Magnetic moments of Tb5CoBi3 (P63/mcm)

The starting structure is that of Nd5CuBi3 (P63/mcm), with Nd replaced by Tb, and Cu replaced by Co.

Method
VASP relaxed the atoms and the lattice in PBE, with PBE PAW potentials (Co, Tb_3, Bi), a 520 eV cutoff, Gaussian smearing of 0.1 eV and 3×3×4 k-points along the computed cell's own vectors. The spins are collinear and spin–orbit coupling is left out, so no moment has an orbital part. An atom's moment is the part within a sphere round it, so the atoms' moments needn't add up to the cell's. In a test, a search of spin orders like the one below ended with antiparallel spins for three in four known antiferromagnets, and with parallel ones for seven in eight ferromagnets.

Computing times, on virtual CPUs of a shared Intel Xeon server
Method | k-points | Work | Runs | Total CPU time
PBE (VASP) | 3×3×4 | 1 cell of 18 atoms, relaxed | 4 | 90 min
A total includes any relaxation, mostly from another method's geometry, and further runs for band edges, spin states, other properties or references, whose cells and meshes can differ.

The 4f electrons of Tb are frozen in the core, as in Tb³⁺, so no computed moment includes theirs. By Hund's rules the free ion has 9 μB, from spin and orbit together, and a crystal's field can lower that. The PBE formation energy is against the pure elements, each relaxed by the same method, and has no fitted corrections. In a test on known compounds, such values lay typically 0.05 eV per atom from measured enthalpies, and over 0.18 in one case of ten. It doesn't show whether the crystal is stable against other compounds.

Results
Net spin moment of the 18-atom cell, without the 4f electrons of Tb: PBE gives 0.42 μB
Formation energy: PBE gives −0.624 eV/atom
Volume: PBE gives 27.28 Å³ per atom

In PBE the state given has parallel spins, and no gap or one of under 0.1 eV. Its spins started with sizes of 2.5 μB on Co. The crystal was first relaxed from a start with parallel spins, and one other pattern of signs was then tried at that geometry. The first state is the one given. The other had no atom with a moment of 0.1 μB or more, with a net moment of 0.00 μB for this cell, and lay 14 meV per atom of Co above it. An order that wasn't tried may lie lower. The relaxation kept the symmetry of the atoms and their starting spins. Any distortions of under 0.02 Å were then averaged out.

Structure
The crystal is hexagonal (P63/mcm). Its 18-atom cell in extended XYZ format, in Å:
18
Lattice="9.3394 0 0 -4.6697 8.0881 0 0 0 6.5012" pbc="T T T"
Co 0 0 3.251
Co 0 0 0
Tb 0 5.392 3.251
Tb 4.67 2.696 3.251
Tb 4.67 2.696 0
Tb 0 5.392 0
Tb 7.17 0 1.625
Tb -3.585 6.209 1.625
Tb 1.085 1.879 1.625
Tb 2.17 0 4.876
Tb -1.085 1.879 4.876
Tb 3.585 6.209 4.876
Bi 3.729 0 1.625
Bi -1.864 3.229 1.625
Bi 2.805 4.859 1.625
Bi 5.61 0 4.876
Bi -2.805 4.859 4.876
Bi 1.864 3.229 4.876

Spin moments in μB, without the 4f electrons of Tb, in the same order of atoms:
PBE: 0.34 0.34 0.00 0.00 0.00 0.00 −0.04 −0.04 −0.04 −0.04 −0.04 −0.04 0.01 0.01 0.01 0.01 0.01 0.01